Relaxed structures: WTi2O6

In WTi2O6, one W atom in 4 was replaced by Sc or Nb. All runs used one cell of 36 atoms, in which the atoms and the lattice relaxed.

WTi2O6 (C222), spin-polarized, relaxed in r2SCAN:
{"group": "C222", "cell": {"a": 5.706, "b": 10.104, "c": 6.518}, "sites": [["O", "4h", 0, 0.2072, 0.5], ["O", "8l", 0.1677, 0.3899, 0.8297], ["Ti", "4k", 0.25, 0.25, 0.6588], ["W", "2b", 0, 0.5, 0]]}

WTi2O6 (C222), spin-polarized, relaxed in PBEsol (doubtful):
{"group": "C222", "cell": {"a": 5.724, "b": 10.014, "c": 6.521}, "sites": [["O", "4h", 0, 0.2091, 0.5], ["O", "8l", 0.1701, 0.3906, 0.8324], ["Ti", "4k", 0.25, 0.25, 0.6583], ["W", "2b", 0, 0.5, 0]]}

Sc substituting for W in WTi2O6 (C222), 1 in 4, spin-polarized, relaxed in r2SCAN:
36
Lattice="-0.0003 5.6846 6.5038 0 -5.6832 6.5024 10.1646 -0.0002 -0.0047" pbc="T T T"
Ti 7.619 -1.464 2.172
Ti 2.543 1.46 2.173
O 2.963 -2.816 3.235
O 2.112 0.031 3.238
O 8.057 -0.045 3.247
O 7.204 2.803 3.221
Ti 2.554 -1.384 4.264
Ti 7.615 1.378 4.261
O 9.106 -3.724 5.328
O 1.065 3.727 5.336
O 6.28 -4.605 5.363
O 1.157 -1.846 5.412
O 3.96 -0.919 5.381
O 6.209 0.923 5.382
O 9.012 1.85 5.405
O 3.892 4.607 5.36
W 10.162 -2.774 6.482
W 5.083 0.003 6.505
W 0.003 2.78 6.488
O 3.884 -4.602 7.624
O 1.058 -3.723 7.639
O 9.001 -1.857 7.564
O 6.198 -0.928 7.628
O 3.962 0.934 7.623
O 1.159 1.864 7.576
O 9.1 3.729 7.629
O 6.273 4.611 7.635
Ti 7.608 -1.422 8.729
Ti 2.555 1.419 8.732
O 2.979 -2.813 9.723
O 7.188 2.801 9.712
O 2.11 0.023 9.781
O 8.056 -0.035 9.788
Ti 2.547 -1.431 10.809
Ti 7.623 1.426 10.808
Sc 5.082 0.004 13

Nb substituting for W in WTi2O6 (C222), 1 in 4, spin-polarized, relaxed in r2SCAN:
{"group": "C222", "cell": {"a": 11.481, "b": 12.987, "c": 10.103}, "sites": [["Nb", "2d", 0, 0, 0.5], ["O", "4k", 0.25, 0.25, 0.2887], ["O", "4k", 0.25, 0.25, 0.7109], ["O", "8l", 0.0001, 0.2459, 0.7896], ["O", "8l", 0.0827, 0.414, 0.6101], ["O", "8l", 0.0916, 0.0828, 0.3918], ["O", "8l", 0.1603, 0.4144, 0.8911], ["O", "8l", 0.1688, 0.0836, 0.1097], ["Ti", "8l", 0.1234, 0.328, 0.7502], ["Ti", "8l", 0.1269, 0.1685, 0.2496], ["W", "2c", 0, 0.5, 0.5], ["W", "4e", 0.2449, 0.5, 0]]}

Nb substituting for W in WTi2O6 (C222), 1 in 4, spin-polarized, relaxed in PBEsol (doubtful):
{"group": "C222", "cell": {"a": 11.481, "b": 12.974, "c": 10.057}, "sites": [["Nb", "2d", 0, 0, 0.5], ["O", "4k", 0.25, 0.25, 0.2862], ["O", "4k", 0.25, 0.25, 0.7098], ["O", "8l", 0.0001, 0.2469, 0.7893], ["O", "8l", 0.0837, 0.4153, 0.6097], ["O", "8l", 0.0912, 0.0827, 0.3914], ["O", "8l", 0.1624, 0.4162, 0.8901], ["O", "8l", 0.1671, 0.0843, 0.1084], ["Ti", "8l", 0.1242, 0.3283, 0.7499], ["Ti", "8l", 0.126, 0.169, 0.2492], ["W", "2c", 0, 0.5, 0.5], ["W", "4e", 0.2469, 0.5, 0]]}
